LaScO3 (P2/m)

The starting structure is that of La2O3 (P-3m1), with 1/2 of the La replaced by Sc in one ordered arrangement.

Method
Quantum ESPRESSO relaxed the cell in PBEsol, with GBRV 1.5 ultrasoft PBEsol pseudopotentials, cutoffs of 40 Ry for the orbitals and 320 Ry for the density, and Gaussian smearing of 0.02 eV. That geometry also served for the hybrid HSEsol (VASP). A copy was also relaxed with the machine-learned potential MACE-MPA-0.

Computing times, on virtual CPUs of a shared server
Method | k-points | One run
PBEsol (Quantum ESPRESSO) | 5×7×4 | 3.3 min on 4 CPUs
r2SCAN (VASP) | 5×7×4 | not given
HSEsol (VASP) | 3×4×2 | not given
MACE-MPA-0 | n/a | under 1 s on 1 CPU
One run is the wall time to compute the 10-atom cell from scratch, at fixed geometry with those k-points, plus any analysis of its bands, orbitals and charges, which differs between methods.

A machine-learned potential finds that this structure, once disturbed, distorts and gains at least 101 meV per atom. The HSEsol k-mesh misses a band edge, which was reached by a step of 0.13 eV along the PBEsol bands.

Structure
The crystal is monoclinic (P2/m). Its primitive cell in extended XYZ format, in Å:
10
Lattice="5.893 0 -0.1452 0 3.7159 0 -0.1597 0 6.3007" pbc="T T T"
O 3.741 1.858 4.979
O 2.032 0 4.015
O 0 0 0
O 3.701 0 2.14
O 1.993 1.858 1.177
O -0.08 1.858 3.15
Sc 4.098 0 4.107
Sc 1.636 0 2.048
La 1.184 1.858 5.141
La 4.55 1.858 1.015

Stability
At 0 K, PBEsol in the program VASP finds it unstable, with imaginary vibration at the zone centre (down to 148i cm⁻¹). In PBEsol another structure, of space group Pnma, lies 202 meV/atom lower.

Properties
Band gap (eV): PBEsol gives 2.78, HSEsol gives 4.27
Formation energy (eV/atom): PBEsol gives −3.429, MACE-MPA-0 gives −3.516
Volume per atom (Å³): PBEsol gives 13.79, MACE-MPA-0 gives 14.34
Bulk modulus (GPa): MACE-MPA-0 gives 103
Harmonic-mean electron mass (m_e): PBEsol gives 1.283

In PBEsol the gap is indirect; the valence edge is mainly O p.